Relaxed structures: NbSn

Films of NbSn were cut with (001) or (010) faces. Each has the bulk's composition, and bare surfaces. The in-plane lattice was held at the bulk's, and all atoms relaxed.

NbSn (Cmcm), relaxed in r2SCAN:
{"group": "Cmcm", "cell": {"a": 3.636, "b": 10.202, "c": 13.322}, "sites": [["Nb", "4c", 0, 0.0852, 0.75], ["Nb", "8f", 0, 0.4357, 0.6165], ["Sn", "4c", 0, 0.1995, 0.25], ["Sn", "8f", 0, 0.1449, 0.5438]]}

NbSn (Cmcm), relaxed in PBEsol:
{"group": "Cmcm", "cell": {"a": 3.579, "b": 10.155, "c": 13.263}, "sites": [["Nb", "4c", 0, 0.0821, 0.75], ["Nb", "8f", 0, 0.4349, 0.6167], ["Sn", "4c", 0, 0.2021, 0.25], ["Sn", "8f", 0, 0.145, 0.5447]]}

The (001) surface of NbSn (Cmcm), 11.1 Å film, relaxed in r2SCAN:
10
Lattice="5.4156 -0.0194 0 -1.208 3.429 0 0 0 22.7284" pbc="T T F"
Nb 4.368 1.539 6.883
Sn 1.608 0.567 7.088
Sn 2.698 2.878 8.692
Nb -0.04 1.913 9.376
Sn 1.726 0.608 11.364
Nb 3.201 3.055 11.364
Nb -0.04 1.913 13.352
Sn 2.698 2.878 14.036
Sn 1.608 0.567 15.64
Nb 4.368 1.539 15.845

The (001) surface of NbSn (Cmcm), 11.1 Å film, relaxed in PBEsol:
10
Lattice="5.3833 -0.0005 0 -1.1891 3.3752 0 0 0 22.7284" pbc="T T F"
Nb 4.333 1.527 6.908
Sn 1.596 0.562 7.085
Sn 2.676 2.84 8.721
Nb -0.037 1.884 9.385
Sn 1.749 0.616 11.364
Nb 3.237 3.037 11.364
Nb -0.037 1.884 13.344
Sn 2.676 2.84 14.007
Sn 1.596 0.562 15.644
Nb 4.333 1.527 15.821

The (010) surface of NbSn (Cmcm), 10.2 Å film, relaxed in r2SCAN:
24
Lattice="13.3224 0 0 0 3.6356 0 0 0 22.1853" pbc="T T F"
Sn 3.331 1.818 6.437
Sn 7.271 1.818 7.001
Sn 12.712 1.818 7.001
Nb 1.542 0 7.81
Nb 5.119 0 7.81
Nb 9.992 1.818 7.843
Nb 8.277 0 9.151
Nb 11.707 0 9.151
Nb 3.331 1.818 9.366
Sn 0.561 1.818 9.929
Sn 6.1 1.818 9.929
Sn 9.992 1.818 10.652
Sn 3.331 0 11.533
Sn 7.222 0 12.256
Sn 12.762 0 12.256
Nb 9.992 0 12.819
Nb 1.615 1.818 13.035
Nb 5.046 1.818 13.035
Nb 3.331 0 14.342
Nb 8.203 1.818 14.375
Nb 11.781 1.818 14.375
Sn 0.61 0 15.184
Sn 6.051 0 15.184
Sn 9.992 0 15.748

The (010) surface of NbSn (Cmcm), 10.2 Å film, relaxed in PBEsol:
24
Lattice="13.2628 0 0 0 3.5786 0 0 0 22.1853" pbc="T T F"
Sn 3.316 1.789 6.43
Sn 7.236 1.789 7.022
Sn 12.659 1.789 7.022
Nb 1.546 0 7.832
Nb 5.085 0 7.832
Nb 9.947 1.789 7.883
Nb 8.239 0 9.167
Nb 11.655 0 9.167
Nb 3.316 1.789 9.34
Sn 0.57 1.789 9.949
Sn 6.062 1.789 9.949
Sn 9.947 1.789 10.679
Sn 3.316 0 11.506
Sn 7.201 0 12.236
Sn 12.693 0 12.236
Nb 9.947 0 12.846
Nb 1.608 1.789 13.019
Nb 5.024 1.789 13.019
Nb 3.316 0 14.302
Nb 8.178 1.789 14.353
Nb 11.717 1.789 14.353
Sn 0.604 0 15.163
Sn 6.027 0 15.163
Sn 9.947 0 15.755
